Monoclinic Sn2ZnN from first principles

Sn2ZnN was built from Ti2ZnN (R-3m) by replacing Ti by Zr, then replacing Zr by Sn.

How was it computed?
Structure relaxed by PBEsol in a DFT program. Relaxed separately: the hybrid HSE06, the machine-learned potential PET-MAD-S 1.6 and r2SCAN.

Computing times, on virtual CPUs of a shared AMD EPYC server
Method | k-points | One run
PBEsol | 14×14×6 | 2.1 min on 1 CPU
r2SCAN | 14×14×6 | 49 s on 1 CPU
HSE06 | 11×11×5 | 48 s on 4 CPUs
PET-MAD-S 1.6 | n/a | under 1 s on 1 CPU
One run is the wall time to compute the 4-atom cell from scratch, at fixed geometry with those k-points, plus any analysis of its bands, orbitals and charges, which differs between methods.

A machine-learned potential finds that this structure, once disturbed, distorts and gains at least 153 meV per atom. The relaxed crystal lies within 0.1 Å of the higher symmetry R-3m. In a test of crystals so near a higher symmetry, about one in twenty had stopped over 1 meV per atom short of its minimum. PBEsol: This metal's phonons change too much with the k-mesh or smearing to give. The Fermi velocity is from interpolated bands, which at times puts it 10 to 20% too low. HSE06 tends to make a metal's bands too wide and its moments too large, so a GGA is often nearer to measurement. The density of states is a broadened average over interpolated bands, and can be 20% or more from the value at the Fermi level itself.

What does the calculation predict?
Property | Method and value
Formation energy (eV/atom) | PBEsol gives 0.306, HSE06 gives 0.510, PET-MAD-S 1.6 gives 0.479, r2SCAN gives 0.449
Volume per atom (Å³) | PBEsol gives 17.65, HSE06 gives 18.18, PET-MAD-S 1.6 gives 18.00, r2SCAN gives 17.85
Bulk modulus (GPa) | PBEsol gives 71, HSE06 gives 35, PET-MAD-S 1.6 gives 66, r2SCAN gives 71
Density of states at E_F (states/eV per atom) | PBEsol gives 0.31, HSE06 gives 0.24, r2SCAN gives 0.29
Mean Fermi velocity (10⁵ m/s) | PBEsol gives 9.1, HSE06 gives 9.9, r2SCAN gives 9.4

It has no band gap in PBEsol. It has none in HSE06 either.

What is known of its stability?
At 0 K, PET-MAD-S 1.6 finds it unstable, with imaginary vibration at the zone centre (down to 293i cm⁻¹). In PBEsol it is unstable against its elements.

Where are the atoms?
The crystal is monoclinic (C2/m). Its primitive cell in extended XYZ format, in Å:
4
Lattice="-1.691 -2.9288 0 -1.6823 2.9238 0.0063 1.7016 -0.9824 -7.1584" pbc="T T T"
N 0.005 -1.956 -3.579
Sn -1.678 -0.984 -2.136
Sn 0.007 -0.004 -5.016
Zn 0 0 0